Relaxed structures: Mg2Sn2P3As

In Mg2Sn2P3As, one Mg atom in 12 was replaced by Ag, In or Au. All runs used one cell of 48 atoms, in which the atoms and the lattice relaxed.

Mg2Sn2P3As (C2), relaxed in r2SCAN (our DFT code):
{"group": "C2", "cell": {"a": 13.023, "b": 5.931, "c": 5.964, "beta": 117.05}, "sites": [["As", "2a", 0, 0.7465, 0], ["Mg", "4c", 0.1289, 0.999, 0.8708], ["P", "2b", 0, 0.2451, 0.5], ["P", "4c", 0.2497, 0.241, 0.2558], ["Sn", "4c", 0.1258, 0.4888, 0.3792]]}

Mg2Sn2P3As (C2), relaxed in r2SCAN+rVV10 (our DFT code):
{"group": "C2", "cell": {"a": 12.98, "b": 5.913, "c": 5.948, "beta": 117.08}, "sites": [["As", "2a", 0, 0.7471, 0], ["Mg", "4c", 0.129, 0.9989, 0.8709], ["P", "2b", 0, 0.2446, 0.5], ["P", "4c", 0.2497, 0.241, 0.2555], ["Sn", "4c", 0.1257, 0.4888, 0.3791]]}

Ag substituting for Mg in Mg2Sn2P3As (C2), 1 in 12, relaxed in r2SCAN (our DFT code):
48
Lattice="-3.7646 -8.9017 -5.2944 -3.7615 8.8998 -5.2934 5.4292 0.0003 -10.6791" pbc="T T T"
P -0.93 -1.543 -17.348
P -0.88 4.412 -17.328
Ag -2.721 0.014 -16.622
As 1.639 -4.428 -15.99
As 1.65 1.448 -15.98
Mg -0.407 -2.948 -15.272
Mg -0.391 2.932 -15.307
P -2.327 1.421 -14.605
Sn 2.253 -5.973 -13.978
Sn 2.268 -0.066 -13.957
Sn 2.264 5.837 -13.982
P 0.365 -7.462 -13.271
P 0.299 -1.505 -13.305
P 0.297 4.393 -13.322
Sn -1.671 -0.061 -12.663
Sn -1.612 -6.024 -12.636
Sn -1.618 5.88 -12.627
P -3.593 -1.546 -11.974
P 2.895 1.425 -12.01
P -3.577 4.427 -11.959
Mg 0.969 -2.961 -11.329
Mg -5.504 -0.008 -11.284
Mg 0.972 2.955 -11.335
As -1.046 -4.469 -10.63
As -1.051 1.46 -10.64
As -0.968 7.412 -10.611
Mg -3.073 -2.98 -9.932
Mg 3.426 -0.008 -9.949
Mg -3.069 2.959 -9.935
P 1.502 -1.535 -9.278
P 1.489 4.379 -9.278
P -4.999 1.445 -9.249
Sn -0.451 -5.979 -8.599
Sn -0.448 -0.07 -8.624
Sn -0.457 5.845 -8.605
P -2.417 -1.506 -7.971
P -2.414 4.397 -7.951
P -2.406 -7.431 -7.948
Sn -4.372 -5.993 -7.303
Sn -4.401 -0.077 -7.319
Sn -4.36 5.863 -7.313
P 0.199 1.416 -6.684
Mg -1.745 -2.952 -5.998
Mg -1.738 2.924 -5.998
As -3.761 7.389 -5.298
Mg 0.736 0 -4.63
P -1.205 -1.525 -3.951
P -1.22 4.373 -3.968

Ag substituting for Mg in Mg2Sn2P3As (C2), 1 in 12, relaxed in PBEsol (our DFT code):
48
Lattice="-3.7551 -8.8622 -5.2849 -3.7442 8.8563 -5.2827 5.4241 0.002 -10.6688" pbc="T T T"
P -0.929 -1.518 -17.314
P -0.86 4.382 -17.3
Ag -2.702 0.013 -16.603
As 1.638 -4.396 -15.965
As 1.665 1.458 -15.959
Mg -0.389 2.914 -15.278
Mg -0.414 -2.926 -15.249
P -2.31 1.388 -14.606
Sn 2.248 -5.95 -13.959
Sn 2.267 5.82 -13.959
Sn 2.274 -0.066 -13.944
P 0.311 -1.504 -13.287
P 0.307 4.371 -13.305
P 0.375 -7.452 -13.236
Sn -1.596 -6.004 -12.617
Sn -1.652 -0.06 -12.645
Sn -1.603 5.854 -12.601
P -3.568 -1.546 -11.958
P 2.902 1.414 -11.996
P -3.555 4.393 -11.946
Mg 0.985 -2.947 -11.317
Mg -5.467 -0.01 -11.267
Mg 0.992 2.945 -11.326
As -1.036 -4.441 -10.618
As -1.039 1.467 -10.626
As -0.937 7.406 -10.607
Mg -3.069 -2.968 -9.912
Mg 3.411 -0.002 -9.933
Mg -3.066 2.945 -9.917
P 1.501 -1.533 -9.267
P 1.492 4.353 -9.268
P -4.983 1.432 -9.23
Sn -0.44 -5.962 -8.598
Sn -0.444 -0.07 -8.616
Sn -0.449 5.823 -8.603
P -2.406 -1.506 -7.957
P -2.396 -7.405 -7.938
P -2.396 4.373 -7.941
Sn -4.355 -5.966 -7.285
Sn -4.383 -0.08 -7.297
Sn -4.338 5.831 -7.294
P 0.209 1.401 -6.674
Mg -1.728 -2.946 -5.992
Mg -1.712 2.915 -5.989
As -3.745 7.368 -5.288
Mg 0.727 -0.008 -4.62
P -1.218 4.355 -3.956
P -1.203 -1.529 -3.946

Ag substituting for Mg in Mg2Sn2P3As (C2), 1 in 12, relaxed in r2SCAN+rVV10 (our DFT code):
48
Lattice="-3.7478 -8.8734 -5.2771 -3.7444 8.8714 -5.2761 5.4171 0.0004 -10.653" pbc="T T T"
P -0.918 -1.539 -17.298
P -0.866 4.398 -17.277
Ag -2.699 0.016 -16.574
As 1.642 -4.408 -15.947
As 1.654 1.447 -15.937
Mg -0.382 2.922 -15.265
Mg -0.399 -2.937 -15.23
P -2.31 1.416 -14.566
Sn 2.252 -5.952 -13.942
Sn 2.269 -0.066 -13.921
Sn 2.265 5.817 -13.946
P 0.307 -1.503 -13.269
P 0.304 4.375 -13.286
P 0.374 -7.443 -13.233
Sn -1.596 -6.007 -12.598
Sn -1.656 -0.061 -12.627
Sn -1.601 5.863 -12.588
P 2.892 1.42 -11.976
P -3.572 -1.542 -11.938
P -3.556 4.415 -11.921
Mg 0.974 -2.951 -11.298
Mg 0.978 2.946 -11.304
Mg -5.475 -0.008 -11.249
As -1.034 -4.452 -10.6
As -1.04 1.459 -10.61
As -0.952 7.394 -10.58
Mg -3.057 -2.971 -9.902
Mg 3.419 -0.008 -9.924
Mg -3.053 2.949 -9.906
P 1.504 -1.53 -9.254
P 1.491 4.363 -9.254
P -4.976 1.441 -9.221
Sn -0.443 -5.958 -8.575
Sn -0.441 -0.07 -8.601
Sn -0.449 5.825 -8.582
P -2.392 -7.409 -7.923
P -2.404 -1.503 -7.948
P -2.399 4.38 -7.927
Sn -4.352 -5.973 -7.278
Sn -4.383 -0.078 -7.295
Sn -4.338 5.845 -7.289
P 0.204 1.409 -6.663
Mg -1.734 -2.942 -5.98
Mg -1.726 2.912 -5.98
As -3.744 7.369 -5.281
Mg 0.738 -0.001 -4.617
P -1.213 4.358 -3.958
P -1.197 -1.52 -3.941

Ag substituting for Mg in Mg2Sn2P3As (C2), 1 in 12, relaxed in HSE06 (VASP):
48
Lattice="-3.7484 -8.8742 -5.2872 -3.7479 8.875 -5.2888 5.4208 0.0011 -10.6766" pbc="T T T"
P -0.906 -1.545 -17.345
P -0.865 4.401 -17.324
Ag -2.706 0.015 -16.61
As 1.647 -4.415 -15.982
As 1.655 1.441 -15.974
Mg -0.396 -2.935 -15.262
Mg -0.383 2.926 -15.3
P -2.312 1.419 -14.579
Sn 2.256 -5.953 -13.973
Sn 2.27 -0.065 -13.952
Sn 2.267 5.818 -13.978
P 0.372 -7.431 -13.27
P 0.308 -1.496 -13.296
P 0.306 4.382 -13.317
Sn -1.596 -6.005 -12.627
Sn -1.655 -0.06 -12.65
Sn -1.602 5.862 -12.621
P -3.572 -1.54 -11.968
P 2.896 1.423 -12.015
P -3.557 4.419 -11.954
Mg 0.977 -2.948 -11.321
Mg -5.479 -0.003 -11.273
Mg 0.979 2.951 -11.328
As -1.034 -4.459 -10.621
As -1.038 1.453 -10.629
As -0.962 7.381 -10.6
Mg 3.42 -0.001 -9.951
Mg -3.057 -2.968 -9.924
Mg -3.053 2.955 -9.929
P 1.504 -1.529 -9.267
P 1.489 4.367 -9.267
P -4.979 1.444 -9.236
Sn -0.441 -5.959 -8.59
Sn -0.439 -0.07 -8.616
Sn -0.451 5.825 -8.596
P -2.403 -1.497 -7.965
P -2.392 -7.404 -7.939
P -2.403 4.388 -7.943
Sn -4.353 -5.973 -7.296
Sn -4.383 -0.076 -7.315
Sn -4.343 5.848 -7.307
P 0.206 1.412 -6.685
Mg -1.734 -2.937 -5.992
Mg -1.728 2.917 -5.993
As -3.749 7.365 -5.293
Mg 0.736 0.005 -4.627
P -1.215 4.36 -3.961
P -1.2 -1.519 -3.941

In substituting for Mg in Mg2Sn2P3As (C2), 1 in 12, relaxed in r2SCAN (our DFT code):
48
Lattice="-3.8488 -8.9111 -5.3294 -3.8463 8.906 -5.3227 5.4039 -0.0033 -10.6393" pbc="T T T"
P -1.008 -1.558 -17.313
P -1.016 4.407 -17.32
In -2.977 -0.025 -16.651
Mg -0.472 -3 -15.25
Mg -0.451 2.973 -15.295
P -2.393 1.443 -14.603
Sn 2.165 5.856 -13.96
Sn 2.214 -5.992 -13.946
Sn 2.193 -0.072 -13.94
P 0.203 -7.452 -13.332
P 0.216 -1.527 -13.307
P 0.199 4.406 -13.296
Sn -1.757 -0.098 -12.656
Sn -1.779 5.857 -12.702
Sn -1.793 -6.009 -12.649
P -3.728 -1.54 -12.004
P 2.823 1.43 -11.991
P -3.727 4.397 -12.007
Mg 0.895 -2.979 -11.337
Mg -5.655 -0.009 -11.335
Mg 0.889 2.947 -11.329
As -1.145 -4.468 -10.654
As -1.151 1.46 -10.66
As -1.198 7.379 -10.635
Mg -3.186 -2.974 -9.955
Mg 3.363 -0.032 -9.974
Mg -3.176 2.961 -9.965
P 1.427 -1.536 -9.299
P -5.104 1.426 -9.295
P 1.447 4.38 -9.288
Sn -0.551 -5.997 -8.629
Sn -0.535 -0.07 -8.631
Sn -0.498 5.849 -8.602
P -2.506 -7.463 -7.979
P -2.51 -1.524 -7.978
P -2.493 4.419 -7.991
Sn -4.479 -6.009 -7.345
Sn -4.453 -0.041 -7.339
Sn -4.46 5.875 -7.349
P 0.105 1.432 -6.682
Mg -1.813 -2.978 -6.012
Mg -1.809 2.977 -6.008
As -3.849 -4.477 -5.332
As -3.832 1.471 -5.316
As -3.84 7.406 -5.33
Mg 0.633 0.028 -4.626
P -1.259 -1.544 -3.973
P -1.264 4.406 -3.957

In substituting for Mg in Mg2Sn2P3As (C2), 1 in 12, relaxed in PBEsol (our DFT code):
48
Lattice="-3.8328 -8.8834 -5.3176 -3.8296 8.8786 -5.3119 5.3945 -0.0024 -10.6265" pbc="T T T"
P -0.994 -1.553 -17.28
P -0.996 4.393 -17.292
In -2.953 -0.025 -16.624
Mg -0.444 2.967 -15.269
Mg -0.469 -2.989 -15.221
P -2.373 1.435 -14.584
Sn 2.214 -5.974 -13.925
Sn 2.199 -0.072 -13.922
Sn 2.165 5.844 -13.94
P 0.212 -7.435 -13.308
P 0.228 -1.524 -13.287
P 0.21 4.389 -13.274
Sn -1.761 5.839 -12.679
Sn -1.775 -5.992 -12.623
Sn -1.74 -0.098 -12.637
P -3.705 -1.54 -11.985
P 2.828 1.421 -11.974
P -3.702 4.376 -11.988
Mg 0.911 -2.967 -11.322
Mg -5.616 -0.008 -11.316
Mg 0.904 2.937 -11.316
As -1.134 -4.441 -10.637
As -1.142 1.466 -10.645
As -1.191 7.366 -10.616
Mg 3.348 -0.032 -9.955
Mg -3.18 -2.962 -9.935
Mg -3.17 2.953 -9.944
P 1.422 -1.535 -9.283
P -5.085 1.416 -9.275
P 1.45 4.358 -9.276
Sn -0.542 -5.98 -8.622
Sn -0.535 -0.07 -8.62
Sn -0.488 5.829 -8.595
P -2.489 -7.442 -7.963
P -2.5 -1.525 -7.962
P -2.478 4.402 -7.979
Sn -4.455 -5.99 -7.326
Sn -4.435 -0.04 -7.317
Sn -4.436 5.857 -7.332
P 0.109 1.425 -6.674
Mg -1.791 -2.97 -6.005
Mg -1.787 2.977 -5.999
As -3.832 -4.454 -5.318
As -3.81 1.479 -5.303
As -3.823 7.395 -5.32
Mg 0.622 0.036 -4.617
P -1.251 -1.545 -3.967
P -1.26 4.392 -3.945

In substituting for Mg in Mg2Sn2P3As (C2), 1 in 12, relaxed in r2SCAN+rVV10 (our DFT code):
48
Lattice="-3.8343 -8.8847 -5.3147 -3.8316 8.8771 -5.3039 5.3885 -0.0057 -10.6096" pbc="T T T"
P -1 -1.558 -17.26
P -1.008 4.389 -17.265
In -2.961 -0.028 -16.601
Mg -0.466 -2.995 -15.206
Mg -0.445 2.96 -15.248
P -2.379 1.436 -14.561
Sn 2.21 -5.976 -13.907
Sn 2.191 -0.075 -13.899
Sn 2.162 5.836 -13.918
P 0.205 -7.434 -13.295
P 0.219 -1.527 -13.269
P 0.201 4.388 -13.255
Sn -1.769 5.837 -12.662
Sn -1.783 -5.993 -12.612
Sn -1.747 -0.1 -12.619
P -3.713 -1.539 -11.967
P 2.816 1.423 -11.955
P -3.711 4.38 -11.968
Mg 0.896 -2.972 -11.305
Mg -5.631 -0.012 -11.3
Mg 0.889 2.935 -11.295
As -1.138 -4.454 -10.624
As -1.145 1.456 -10.629
As -1.192 7.356 -10.601
Mg -3.173 -2.967 -9.926
Mg 3.354 -0.034 -9.945
Mg -3.164 2.949 -9.934
P 1.425 -1.533 -9.275
P -5.085 1.419 -9.268
P 1.445 4.363 -9.263
Sn -0.546 -5.981 -8.605
Sn -0.532 -0.072 -8.606
Sn -0.493 5.829 -8.576
P -2.495 -7.444 -7.957
P -2.5 -1.524 -7.954
P -2.482 4.401 -7.966
Sn -4.46 -5.992 -7.323
Sn -4.436 -0.043 -7.314
Sn -4.442 5.855 -7.324
P 0.105 1.425 -6.661
Mg -1.804 -2.97 -5.994
Mg -1.8 2.967 -5.989
As -3.834 -4.462 -5.317
As -3.817 1.468 -5.298
As -3.825 7.385 -5.312
Mg 0.631 0.027 -4.612
P -1.253 -1.541 -3.964
P -1.257 4.391 -3.947

In substituting for Mg in Mg2Sn2P3As (C2), 1 in 12, relaxed in HSE06 (VASP):
48
Lattice="-3.8345 -8.8878 -5.3183 -3.8318 8.8827 -5.3117 5.3978 -0.0031 -10.6274" pbc="T T T"
P -0.991 -1.552 -17.291
P -0.997 4.396 -17.298
In -2.956 -0.025 -16.623
Mg -0.439 2.967 -15.272
Mg -0.459 -2.991 -15.227
P -2.378 1.438 -14.575
Sn 2.218 -5.979 -13.925
Sn 2.199 -0.073 -13.92
Sn 2.17 5.84 -13.939
P 0.213 -7.429 -13.308
P 0.226 -1.518 -13.288
P 0.209 4.399 -13.276
Sn -1.765 5.84 -12.684
Sn -1.779 -5.995 -12.629
Sn -1.742 -0.099 -12.637
P -3.707 -1.536 -11.989
P 2.827 1.426 -11.981
P -3.705 4.385 -11.993
Mg 0.903 -2.969 -11.32
Mg -5.629 -0.007 -11.312
Mg 0.897 2.94 -11.312
As -1.134 -4.46 -10.637
As -1.14 1.453 -10.643
As -1.186 7.354 -10.619
Mg 3.361 -0.03 -9.962
Mg -3.172 -2.964 -9.939
Mg -3.161 2.955 -9.948
P 1.429 -1.531 -9.28
P -5.086 1.422 -9.271
P 1.448 4.369 -9.27
Sn -0.542 -5.983 -8.617
Sn -0.528 -0.071 -8.617
Sn -0.49 5.833 -8.588
P -2.492 -7.44 -7.966
P -2.497 -1.517 -7.964
P -2.48 4.412 -7.977
Sn -4.46 -5.995 -7.331
Sn -4.435 -0.042 -7.324
Sn -4.442 5.859 -7.335
P 0.111 1.428 -6.678
Mg -1.801 -2.969 -6
Mg -1.798 2.972 -5.996
As -3.834 -4.47 -5.32
As -3.817 1.464 -5.304
As -3.825 7.383 -5.318
Mg 0.633 0.029 -4.621
P -1.254 -1.539 -3.96
P -1.259 4.395 -3.943

Au substituting for Mg in Mg2Sn2P3As (C2), 1 in 12, relaxed in r2SCAN (our DFT code):
48
Lattice="-3.767 -8.8997 -5.2874 -3.7578 8.8959 -5.2877 5.4273 0.0029 -10.6657" pbc="T T T"
P -0.968 -1.522 -17.32
P -0.878 4.418 -17.306
Au -2.68 0.026 -16.594
As 1.627 -4.426 -15.967
As 1.653 1.452 -15.958
Mg -0.419 -2.943 -15.254
Mg -0.393 2.929 -15.297
P -2.341 1.413 -14.626
Sn 2.253 -5.967 -13.954
Sn 2.251 5.837 -13.969
Sn 2.27 -0.065 -13.938
P 0.298 -1.504 -13.293
P 0.289 4.389 -13.309
P 0.388 -7.483 -13.216
Sn -1.677 -0.063 -12.664
Sn -1.606 -6.034 -12.614
Sn -1.615 5.884 -12.606
P -3.593 -1.547 -11.964
P 2.895 1.423 -11.986
P -3.574 4.424 -11.945
Mg 0.965 -2.955 -11.315
Mg -5.502 -0.009 -11.272
Mg 0.969 2.952 -11.323
As -1.05 -4.465 -10.619
As -1.057 1.458 -10.637
As -0.931 7.425 -10.598
Mg -3.077 -2.976 -9.919
Mg 3.429 -0.01 -9.923
Mg -3.069 2.956 -9.923
P 1.498 -1.531 -9.264
P 1.497 4.366 -9.267
P -4.999 1.445 -9.238
Sn -0.461 -5.974 -8.591
Sn -0.456 -0.069 -8.616
Sn -0.446 5.836 -8.596
P -2.424 -1.506 -7.958
P -2.411 -7.429 -7.938
P -2.409 4.396 -7.944
Sn -4.378 -5.994 -7.291
Sn -4.409 -0.075 -7.307
Sn -4.355 5.862 -7.309
P 0.198 1.414 -6.675
Mg -1.75 -2.958 -5.99
Mg -1.735 2.927 -5.988
As -3.758 7.388 -5.296
Mg 0.745 -0.001 -4.627
P -1.2 -1.524 -3.952
P -1.223 4.379 -3.956

Au substituting for Mg in Mg2Sn2P3As (C2), 1 in 12, relaxed in PBEsol (our DFT code):
48
Lattice="-3.7535 -8.8624 -5.2765 -3.7426 8.8588 -5.2784 5.4214 0.0044 -10.6558" pbc="T T T"
P -0.959 -1.504 -17.285
P -0.86 4.395 -17.28
Au -2.67 0.024 -16.577
As 1.631 -4.393 -15.942
As 1.667 1.462 -15.938
Mg -0.39 2.915 -15.272
Mg -0.421 -2.923 -15.229
P -2.322 1.388 -14.619
Sn 2.249 -5.944 -13.937
Sn 2.276 -0.064 -13.925
Sn 2.255 5.822 -13.948
P 0.312 -1.501 -13.274
P 0.299 4.371 -13.294
P 0.398 -7.469 -13.188
Sn -1.588 -6.012 -12.596
Sn -1.656 -0.059 -12.644
Sn -1.599 5.864 -12.584
P 2.901 1.415 -11.974
P -3.566 -1.545 -11.946
P -3.549 4.398 -11.931
Mg 0.982 -2.942 -11.302
Mg -5.463 -0.008 -11.255
Mg 0.987 2.945 -11.316
As -1.038 -4.438 -10.606
As -1.044 1.467 -10.623
As -0.911 7.421 -10.59
Mg -3.07 -2.964 -9.899
Mg 3.414 -0.003 -9.909
Mg -3.066 2.945 -9.905
P 1.498 -1.527 -9.253
P 1.498 4.344 -9.258
P -4.983 1.434 -9.218
Sn -0.447 -5.956 -8.587
Sn -0.451 -0.068 -8.608
Sn -0.44 5.816 -8.594
P -2.397 -7.402 -7.925
P -2.412 -1.504 -7.944
P -2.394 4.375 -7.934
Sn -4.357 -5.967 -7.274
Sn -4.391 -0.076 -7.285
Sn -4.335 5.836 -7.29
P 0.208 1.402 -6.666
Mg -1.731 -2.949 -5.985
Mg -1.709 2.919 -5.982
As -3.743 7.373 -5.285
Mg 0.734 -0.003 -4.616
P -1.197 -1.526 -3.946
P -1.22 4.36 -3.948

Au substituting for Mg in Mg2Sn2P3As (C2), 1 in 12, relaxed in r2SCAN+rVV10 (our DFT code):
48
Lattice="-3.749 -8.8697 -5.27 -3.7425 8.8676 -5.2711 5.4145 0.0027 -10.6394" pbc="T T T"
P -0.954 -1.52 -17.269
P -0.867 4.404 -17.256
Au -2.661 0.026 -16.547
As 1.631 -4.405 -15.923
As 1.655 1.451 -15.915
Mg -0.386 2.919 -15.255
Mg -0.41 -2.932 -15.211
P -2.326 1.409 -14.586
Sn 2.252 -5.946 -13.919
Sn 2.271 -0.064 -13.902
Sn 2.25 5.817 -13.933
P 0.306 -1.5 -13.257
P 0.295 4.372 -13.273
P 0.396 -7.462 -13.18
Sn -1.589 -6.015 -12.577
Sn -1.662 -0.061 -12.628
Sn -1.599 5.869 -12.569
P 2.891 1.418 -11.953
P -3.572 -1.541 -11.927
P -3.552 4.412 -11.907
Mg 0.97 -2.944 -11.283
Mg 0.973 2.943 -11.293
Mg -5.473 -0.008 -11.237
As -1.039 -4.446 -10.589
As -1.047 1.458 -10.608
As -0.92 7.408 -10.566
Mg -3.061 -2.967 -9.89
Mg 3.421 -0.008 -9.898
Mg -3.054 2.947 -9.894
P 1.5 -1.525 -9.24
P -4.977 1.441 -9.21
P 1.498 4.35 -9.243
Sn -0.452 -5.952 -8.567
Sn -0.45 -0.068 -8.593
Sn -0.44 5.816 -8.573
P -2.396 -7.405 -7.913
P -2.412 -1.503 -7.934
P -2.396 4.379 -7.92
Sn -4.356 -5.972 -7.267
Sn -4.391 -0.075 -7.282
Sn -4.335 5.844 -7.285
P 0.202 1.407 -6.655
Mg -1.738 -2.947 -5.972
Mg -1.723 2.915 -5.971
As -3.743 7.369 -5.279
Mg 0.746 -0.002 -4.613
P -1.192 -1.519 -3.941
P -1.217 4.363 -3.947

Au substituting for Mg in Mg2Sn2P3As (C2), 1 in 12, relaxed in HSE06 (VASP):
48
Lattice="-3.7505 -8.8701 -5.2786 -3.7435 8.8689 -5.2816 5.4189 0.0039 -10.6605" pbc="T T T"
P -0.947 -1.521 -17.314
P -0.861 4.408 -17.298
Au -2.671 0.017 -16.573
As 1.634 -4.412 -15.954
As 1.658 1.446 -15.947
Mg -0.387 2.921 -15.287
Mg -0.409 -2.928 -15.242
P -2.33 1.409 -14.6
Sn 2.252 5.817 -13.961
Sn 2.258 -5.945 -13.945
Sn 2.273 -0.064 -13.93
P 0.308 -1.494 -13.282
P 0.298 4.376 -13.301
P 0.401 -7.45 -13.205
Sn -1.661 -0.062 -12.65
Sn -1.587 -6.015 -12.6
Sn -1.598 5.866 -12.598
P -3.571 -1.54 -11.954
P 2.897 1.42 -11.987
P -3.551 4.415 -11.938
Mg 0.973 -2.941 -11.304
Mg -5.476 -0.004 -11.257
Mg 0.977 2.946 -11.314
As -1.039 -4.45 -10.607
As -1.044 1.452 -10.626
As -0.922 7.391 -10.583
Mg -3.062 -2.962 -9.908
Mg 3.425 -0.001 -9.918
Mg -3.051 2.952 -9.915
P 1.5 -1.522 -9.25
P 1.5 4.35 -9.252
P -4.977 1.444 -9.223
Sn -0.452 -5.951 -8.581
Sn -0.448 -0.069 -8.606
Sn -0.437 5.812 -8.584
P -2.396 -7.398 -7.927
P -2.412 -1.496 -7.948
P -2.397 4.386 -7.935
Sn -4.358 -5.973 -7.282
Sn -4.393 -0.073 -7.3
Sn -4.337 5.846 -7.301
P 0.206 1.41 -6.674
Mg -1.739 -2.943 -5.982
Mg -1.724 2.92 -5.981
As -3.745 7.364 -5.289
Mg 0.747 0.002 -4.623
P -1.194 -1.518 -3.942
P -1.219 4.366 -3.948
